Relaxed structures: CsMnBr3

Biaxial strain was applied to CsMnBr3 in the (0001) plane. Positive strain is tensile. Indices refer to the conventional cell of the ordered crystal (P63/mmc). The atoms and the rest of the lattice relaxed, so that the only stress is the imposed one.

CsMnBr3 (P63/mmc), spin-polarized, not the ground state, relaxed in PBEsol+U (our DFT code):
{"group": "P6_3/mmc", "cell": {"a": 7.566, "c": 6.517}, "sites": [["Br", "6h", 0.163, 0.3261, 0.75], ["Cs", "2c", "1/3", "2/3", 0.25], ["Mn", "2a", 0, 0, 0]]}

CsMnBr3 (P63/mmc), spin-polarized, not the ground state, relaxed in BEEF-vdW (VASP):
{"group": "P6_3/mmc", "cell": {"a": 7.911, "c": 6.659}, "sites": [["Br", "6h", 0.158, 0.316, 0.75], ["Cs", "2c", "1/3", "2/3", 0.25], ["Mn", "2a", 0, 0, 0]]}

CsMnBr3 (P63/mmc), -2% biaxial strain in the (0001) plane, spin-polarized, not the ground state, relaxed in PBEsol (VASP):
{"group": "P6_3/mmc", "cell": {"a": 7.393, "c": 6.44}, "sites": [["Br", "6h", 0.1642, 0.3284, 0.75], ["Cs", "2c", "1/3", "2/3", 0.25], ["Mn", "2a", 0, 0, 0]]}

CsMnBr3 (P63/mmc), -2% biaxial strain in the (0001) plane, spin-polarized, not the ground state, relaxed in PBEsol+U (our DFT code):
{"group": "P6_3/mmc", "cell": {"a": 7.414, "c": 6.556}, "sites": [["Br", "6h", 0.1652, 0.3305, 0.75], ["Cs", "2c", "1/3", "2/3", 0.25], ["Mn", "2a", 0, 0, 0]]}

CsMnBr3 (P63/mmc), -2% biaxial strain in the (0001) plane, spin-polarized, not the ground state, relaxed in r2SCAN (our DFT code):
{"group": "P6_3/mmc", "cell": {"a": 7.532, "c": 6.558}, "sites": [["Br", "6h", 0.1629, 0.3258, 0.75], ["Cs", "2c", "1/3", "2/3", 0.25], ["Mn", "2a", 0, 0, 0]]}

CsMnBr3 (P63/mmc), -1% biaxial strain in the (0001) plane, spin-polarized, not the ground state, relaxed in PBEsol (VASP):
{"group": "P6_3/mmc", "cell": {"a": 7.469, "c": 6.419}, "sites": [["Br", "6h", 0.1631, 0.3262, 0.75], ["Cs", "2c", "1/3", "2/3", 0.25], ["Mn", "2a", 0, 0, 0]]}

CsMnBr3 (P63/mmc), -1% biaxial strain in the (0001) plane, spin-polarized, not the ground state, relaxed in PBEsol+U (our DFT code):
{"group": "P6_3/mmc", "cell": {"a": 7.49, "c": 6.535}, "sites": [["Br", "6h", 0.1642, 0.3283, 0.75], ["Cs", "2c", "1/3", "2/3", 0.25], ["Mn", "2a", 0, 0, 0]]}

CsMnBr3 (P63/mmc), -1% biaxial strain in the (0001) plane, spin-polarized, not the ground state, relaxed in r2SCAN (our DFT code):
{"group": "P6_3/mmc", "cell": {"a": 7.609, "c": 6.539}, "sites": [["Br", "6h", 0.1618, 0.3237, 0.75], ["Cs", "2c", "1/3", "2/3", 0.25], ["Mn", "2a", 0, 0, 0]]}

CsMnBr3 (P63/mmc), +1% biaxial strain in the (0001) plane, spin-polarized, not the ground state, relaxed in PBEsol (VASP):
{"group": "P6_3/mmc", "cell": {"a": 7.62, "c": 6.382}, "sites": [["Br", "6h", 0.1608, 0.3217, 0.75], ["Cs", "2c", "1/3", "2/3", 0.25], ["Mn", "2a", 0, 0, 0]]}

CsMnBr3 (P63/mmc), +1% biaxial strain in the (0001) plane, spin-polarized, not the ground state, relaxed in PBEsol+U (our DFT code):
{"group": "P6_3/mmc", "cell": {"a": 7.641, "c": 6.501}, "sites": [["Br", "6h", 0.1619, 0.3238, 0.75], ["Cs", "2c", "1/3", "2/3", 0.25], ["Mn", "2a", 0, 0, 0]]}

CsMnBr3 (P63/mmc), +1% biaxial strain in the (0001) plane, spin-polarized, not the ground state, relaxed in r2SCAN (our DFT code):
{"group": "P6_3/mmc", "cell": {"a": 7.763, "c": 6.506}, "sites": [["Br", "6h", 0.1596, 0.3191, 0.75], ["Cs", "2c", "1/3", "2/3", 0.25], ["Mn", "2a", 0, 0, 0]]}

CsMnBr3 (P63/mmc), +2% biaxial strain in the (0001) plane, spin-polarized, not the ground state, relaxed in PBEsol (VASP):
{"group": "P6_3/mmc", "cell": {"a": 7.695, "c": 6.365}, "sites": [["Br", "6h", 0.1597, 0.3193, 0.75], ["Cs", "2c", "1/3", "2/3", 0.25], ["Mn", "2a", 0, 0, 0]]}

CsMnBr3 (P63/mmc), +2% biaxial strain in the (0001) plane, spin-polarized, not the ground state, relaxed in PBEsol+U (our DFT code):
{"group": "P6_3/mmc", "cell": {"a": 7.717, "c": 6.486}, "sites": [["Br", "6h", 0.1607, 0.3214, 0.75], ["Cs", "2c", "1/3", "2/3", 0.25], ["Mn", "2a", 0, 0, 0]]}

CsMnBr3 (P63/mmc), +2% biaxial strain in the (0001) plane, spin-polarized, not the ground state, relaxed in BEEF-vdW (VASP):
{"group": "P6_3/mmc", "cell": {"a": 8.07, "c": 6.624}, "sites": [["Br", "6h", 0.1558, 0.3116, 0.75], ["Cs", "2c", "1/3", "2/3", 0.25], ["Mn", "2a", 0, 0, 0]]}

CsMnBr3 (P63/mmc), +2% biaxial strain in the (0001) plane, spin-polarized, not the ground state, relaxed in r2SCAN (our DFT code):
{"group": "P6_3/mmc", "cell": {"a": 7.84, "c": 6.491}, "sites": [["Br", "6h", 0.1584, 0.3168, 0.75], ["Cs", "2c", "1/3", "2/3", 0.25], ["Mn", "2a", 0, 0, 0]]}

CsMnBr3 (P63/mmc), +2% biaxial strain in the (0001) plane, other dimensions held, spin-polarized, not the ground state, relaxed in PBEsol (VASP):
{"group": "P6_3/mmc", "cell": {"a": 7.695, "c": 6.399}, "sites": [["Br", "6h", 0.1594, 0.3187, 0.75], ["Cs", "2c", "1/3", "2/3", 0.25], ["Mn", "2a", 0, 0, 0]]}

CsMnBr3 (P63/mmc), +2% biaxial strain in the (0001) plane, other dimensions held, spin-polarized, not the ground state, relaxed in PBEsol+U (our DFT code):
{"group": "P6_3/mmc", "cell": {"a": 7.717, "c": 6.517}, "sites": [["Br", "6h", 0.1605, 0.3209, 0.75], ["Cs", "2c", "1/3", "2/3", 0.25], ["Mn", "2a", 0, 0, 0]]}

CsMnBr3 (P63/mmc), +2% biaxial strain in the (0001) plane, other dimensions held, spin-polarized, not the ground state, relaxed in r2SCAN (our DFT code):
{"group": "P6_3/mmc", "cell": {"a": 7.84, "c": 6.522}, "sites": [["Br", "6h", 0.1582, 0.3163, 0.75], ["Cs", "2c", "1/3", "2/3", 0.25], ["Mn", "2a", 0, 0, 0]]}
